Relaxed structures: MnSbS2Br

Films of MnSbS2Br with (010) faces were cut to different thicknesses. Each has the bulk's composition, and bare surfaces. The in-plane lattice was held at the bulk's, and all atoms relaxed.

MnSbS2Br (C2/m), spin-polarized, relaxed in PBEsol (VASP):
{"group": "C2/m", "cell": {"a": 12.401, "b": 3.811, "c": 9.295, "beta": 91.56}, "sites": [["Br", "4i", 0.1356, 0.5, 0.4331], ["Mn", "2a", 0, 0, 0], ["Mn", "2c", 0, 0, 0.5], ["S", "4i", 0.0727, 0, 0.7566], ["S", "4i", 0.1384, 0.5, 0.0538], ["Sb", "4i", 0.2138, 0.5, 0.8052]]}

The (010) surface of MnSbS2Br (C2/m), 3.8 Å film, spin-polarized, relaxed in PBEsol (VASP):
20
Lattice="9.2952 0.004 0 -0.3433 12.3965 0 0 0 14.9067" pbc="T T F"
Br 3.973 2.042 5.998
Br 4.979 10.359 5.998
S 0.313 2.127 6.081
S 8.639 10.274 6.081
S 2.104 5.533 6.916
S 6.848 6.868 6.916
Sb 7.343 2.934 7.127
Sb 1.609 9.467 7.127
Mn 0 0 7.174
Mn 4.648 0.002 7.191
Mn -0.172 6.198 7.732
Mn 4.476 6.2 7.715
Sb 1.78 3.268 7.78
Sb 7.172 9.132 7.78
S 7.02 0.67 7.991
S 1.932 11.731 7.991
S 8.811 4.075 8.825
S 0.141 8.325 8.825
Br 5.15 4.161 8.909
Br 3.802 8.24 8.909

The (010) surface of MnSbS2Br (C2/m), 5.7 Å film, spin-polarized, relaxed in PBEsol (VASP):
30
Lattice="9.2952 0.004 0 -0.3433 12.3965 0 0 0 16.8134" pbc="T T F"
S 2.076 5.465 6.462
S 6.876 6.935 6.462
S 0.671 1.697 6.621
Sb 7.839 2.715 6.551
Sb 1.113 9.685 6.551
S 8.281 10.703 6.621
Br 3.876 1.486 6.675
Mn -0.172 6.198 6.706
Br 5.076 10.915 6.675
Mn 4.476 6.2 6.793
Mn 0 0 8.407
Mn 4.648 0.002 8.407
S 7.022 1.217 8.407
Sb 1.897 3.62 8.407
Br 5.034 4.333 8.407
S 8.683 4.464 8.407
S 0.269 7.936 8.407
Br 3.918 8.067 8.407
Sb 7.055 8.78 8.407
S 1.93 11.184 8.407
Mn 4.476 6.2 10.02
Br 3.876 1.486 10.138
Mn -0.172 6.198 10.107
Br 5.076 10.915 10.138
S 0.671 1.697 10.192
S 8.281 10.703 10.192
Sb 7.839 2.715 10.263
Sb 1.113 9.685 10.263
S 2.076 5.465 10.352
S 6.876 6.935 10.352

The (010) surface of MnSbS2Br (C2/m), 7.6 Å film, spin-polarized, relaxed in PBEsol (VASP):
40
Lattice="9.2952 0.004 0 -0.3433 12.3965 0 0 0 18.7201" pbc="T T F"
S 2.117 5.425 6.278
S 6.835 6.976 6.278
S 0.454 1.84 6.36
Br 3.939 1.792 6.402
Br 5.013 10.609 6.402
S 8.498 10.56 6.36
Sb 7.497 2.769 6.914
Mn -0.172 6.198 6.915
Mn 4.476 6.2 6.895
Sb 1.455 9.632 6.914
Sb 1.863 3.486 7.817
Sb 7.089 8.914 7.817
Mn 0 0 7.937
Mn 4.648 0.002 8.04
S 8.726 4.396 8.416
S 0.226 8.004 8.416
S 7.062 0.922 8.472
Br 5.172 4.499 8.546
Br 3.78 7.902 8.546
S 1.89 11.479 8.472
Br 3.952 1.703 10.175
S 2.061 5.28 10.248
S 6.891 7.12 10.248
Br 5 10.697 10.175
S 0.397 1.806 10.304
S 8.555 10.594 10.304
Mn 4.476 6.2 10.681
Mn -0.172 6.198 10.783
Sb 7.26 2.716 10.903
Sb 1.692 9.685 10.903
Mn 0 0 11.805
Mn 4.648 0.002 11.825
Sb 1.627 3.434 11.806
Sb 7.325 8.967 11.806
Br 5.184 4.41 12.318
Br 3.768 7.99 12.318
S 7.006 0.777 12.442
S 8.669 4.362 12.36
S 0.282 8.038 12.36
S 1.946 11.623 12.442
